Computed properties of SrAgFeO3 (P2/m)

This crystal was built from SrCuFeO3 (P2/m; itself made from SrCu2O3 by substitution) by replacing Cu by Ag.

Method
VASP relaxed the cell in PBEsol, with PBE PAW potentials (O, Fe, Sr_sv, Ag), a 520 eV cutoff, Gaussian smearing of 0.1 eV. A copy was also relaxed with the machine-learned potential SevenNet-0.

Computing times, on virtual CPUs of a shared server
Method | k-points | One run
PBEsol (VASP) | 6×9×4 | 3.5 min on 12 CPUs
r2SCAN (VASP) | 6×9×4 | 20 min on 12 CPUs
SevenNet-0 | n/a | under 1 s on 1 CPU
One run is the wall time to compute the 12-atom cell from scratch, at fixed geometry with those k-points, plus any analysis of its bands, orbitals and charges, which differs between methods.

A machine-learned potential finds that this structure, once disturbed, distorts and gains at least 38 meV per atom. The density of states is a broadened average over interpolated bands, and can be 20% or more from the value at the Fermi level itself. PBEsol often misses the gap of magnetic compounds like this one. The spins were started parallel, and another order may lie lower.

Properties
Property | PBEsol | SevenNet-0
Formation energy (eV/atom) | −1.495 | n/a
Spin moment per atom (μB) | 0.50 | n/a
Volume per atom (Å³) | 14.47 | 15.68
Bulk modulus (GPa) | n/a | 63
Density of states within 0.4 eV of E_F (states/eV per atom) | 0.27 | n/a

It has no band gap in PBEsol, and the states at the Fermi level are mainly Fe d.

Stability
At 0 K, SevenNet-0 finds it unstable, with imaginary vibration at the zone centre (down to 144i cm⁻¹).

Structure
The crystal is monoclinic (P2/m). Its primitive cell in extended XYZ format, in Å:
12
Lattice="5.8884 0 -0.114 0 3.3745 0 -2.5772 0 8.7892" pbc="T T T"
O 3.527 0 1.038
O -0.216 0 7.637
O 0 0 0
O 2.228 0 6.412
O 1.083 0 2.263
O -1.289 0 4.395
Fe 1.592 0 8.098
Fe 1.719 0 0.578
Ag 2.702 0 3.511
Ag 0.609 0 5.164
Sr -1.86 1.687 6.468
Sr 5.172 1.687 2.207